Monoclinic CoMg3O4 from first principles

CoMg3O4 was modelled from CoZn3O4 (Pm; itself made from ZnO by substitution) by replacing Zn by Mg.

How was it computed?
We optimised the atoms and lattice with plane-wave PBEsol, keeping the symmetry. We then ran the hybrid HSE06 on the result. For comparison we relaxed it with the machine-learned potential MACE-MPA-0.

Computing times, on virtual CPUs of a shared Intel Xeon (Granite Rapids) server
Method | k-points | One run
PBEsol | 6×6×6 | 1.7 min on 12 CPUs
r2SCAN | 6×6×6 | 2.7 min on 6 CPUs
HSE06 | 3×3×3 | 3.5 min on 4 CPUs
MACE-MPA-0 | n/a | under 1 s on 1 CPU
One run is the wall time to compute the 16-atom cell from scratch, at fixed geometry with those k-points, plus any analysis of its bands, orbitals and charges, which differs between methods.

Bulk CoMg3O4 was computed with one antiparallel order, which can lower its symmetry. At its relaxed geometry under PBEsol, the parallel order ends about 60 meV per magnetic atom higher, and no other order was tried.

Where are the atoms?
data_CoMg3O4
_symmetry_space_group_name_H-M 'Pm'
_symmetry_Int_Tables_number 6
_cell_length_a 5.02
_cell_length_b 3.284
_cell_length_c 5.684
_cell_angle_alpha 90
_cell_angle_beta 90.1
_cell_angle_gamma 90
loop_
_atom_site_label
_atom_site_fract_x
_atom_site_fract_y
_atom_site_fract_z
O1 0.8893 0.5 0.6679
O2 0.386 0 0.8332
O3 0.888 0 0.1678
O4 0.3911 0.5 0.3338
Co1 0.9887 0 0.8323
Mg1 0.4892 0.5 0.6691
Mg2 0.4922 0 0.165
Mg3 0.9968 0.5 0.331

Mg has 4 O at 1.96 to 2.01 Å; Co has 4 O at 1.95 to 1.99 Å.

What does the calculation predict?
Property | Method and value
Band gap (eV) | PBEsol gives 0.60, HSE06 gives 3.27
Formation energy (eV/atom) | PBEsol gives −2.114
Volume per atom (Å³) | PBEsol gives 11.71, MACE-MPA-0 gives 12.17
Bulk modulus (GPa) | MACE-MPA-0 gives 126
Harmonic-mean electron mass (m_e) | PBEsol gives 0.397

In PBEsol the gap is indirect; the valence edge is mainly Co d; the conduction edge is mainly Mg s and O s.

What is known of its stability?
At 0 K, MACE-MPA-0 finds no imaginary vibration in a supercell of 64 atoms.